Crystal record: Hg4ZnSe5 (I-4m2)

This crystal was modelled from Hg4ZnTe5 (I-4m2; itself made from MgHg4Te5 by substitution) by replacing Te by Se.

We optimised the atoms and lattice with plane-wave PBE in VASP, keeping the symmetry. For comparison we relaxed it with the machine-learned potential PET-MAD-S 1.6.

Computing times, on virtual CPUs of a shared server
Method | k-points | One run
PBE (VASP) | 6×6×6 | 3.8 min on 1 CPU
r2SCAN (VASP) | 6×6×6 | 18 min on 6 CPUs
PET-MAD-S 1.6 | n/a | under 1 s on 1 CPU
One run is the wall time to compute the 10-atom cell from scratch, at fixed geometry with those k-points, plus any analysis of its bands, orbitals and charges, which differs between methods.

{"space_group": "I-4m2 (No. 119)", "abc_angstrom": [4.344, 4.344, 31.016], "angles": [90, 90, 90], "sites": [["Zn", "2b", 0, 0, 0.5], ["Se", "2c", 0, 0.5, 0.25], ["Se", "4f", 0.5, 0, 0.1461], ["Se", "4f", 0, 0.5, 0.0419], ["Hg", "4e", 0, 0, 0.0942], ["Hg", "4e", 0, 0, 0.302]]}

Zn has 4 Se at 2.53 Å; Hg has 4 Se at 2.70 to 2.71 Å.

Method | Formation energy (eV/atom) | Volume per atom (Å³) | Bulk modulus (GPa)
PBE | −0.291 | 29.26 | n/a
PET-MAD-S 1.6 | −0.370 | 28.23 | 49

It has no band gap in PBE.

At 0 K, PET-MAD-S 1.6 finds no imaginary vibration in a supercell of 40 atoms.